Orthorhombic Cs3LiGe4 from first principles

Cs3LiGe4 was derived from K3LiGe4 (Pnma) by replacing K by Cs.

How was it computed?
We optimised the atoms and lattice with plane-wave PBEsol in GPAW, keeping the symmetry. We then ran the hybrid HSE06 (VASP) and mBJ (VASP) on the result. For comparison we relaxed it with the machine-learned potential PET-OMat-S+D3(BJ).

Computing times, on virtual CPUs of a shared server
Method | k-points | One run
PBEsol (GPAW) | 3×2×2 | 4.1 min on 8 CPUs
mBJ (VASP) | 3×2×2 | not given
HSE06 (VASP) | 2×1×1 | not given
PET-OMat-S+D3(BJ) | n/a | under 1 s on 1 CPU
One run is the wall time to compute the 32-atom cell from scratch, at fixed geometry with those k-points, plus any analysis of its bands, orbitals and charges, which differs between methods.

The HSE06 k-mesh misses a band edge, which was reached by a step of 0.08 eV along the PBEsol bands. In PBEsol, the valence edge lies off the points of symmetry and was only roughly located, which at times puts the hole mass 10% or more off.

Where are the atoms?
{"space_group": "Pnma (No. 62)", "abc_angstrom": [8.07, 10.091, 13.377], "angles": [90, 90, 90], "sites": [["Li", "4a", 0, 0, 0], ["Cs", "4c", 0.1461, 0.25, 0.5993], ["Cs", "8d", 0.1504, 0.0538, 0.3044], ["Ge", "4c", 0.1282, 0.25, 0.9025], ["Ge", "8d", 0.277, 0.1254, 0.0468], ["Ge", "4c", 0.0025, 0.25, 0.0817]]}

What is known of its stability?
At 0 K, PET-OMat-S+D3(BJ) finds no imaginary vibration in a supercell of 64 atoms.

What does the calculation predict?
Property | Method and value
Band gap (eV) | PBEsol gives 1.09, HSE06 gives 1.61, mBJ gives 1.43
Formation energy (eV/atom) | PBEsol gives −0.281, PET-OMat-S+D3(BJ) gives −0.278
Volume per atom (Å³) | PBEsol gives 34.04, PET-OMat-S+D3(BJ) gives 34.35
Bulk modulus (GPa) | PET-OMat-S+D3(BJ) gives 15
Harmonic-mean electron mass (m_e) | mBJ gives 0.663
Harmonic-mean hole mass (m_e) | PBEsol gives 0.79, mBJ gives 0.96

In PBEsol the gap is nearly direct; the valence edge is mainly Ge p.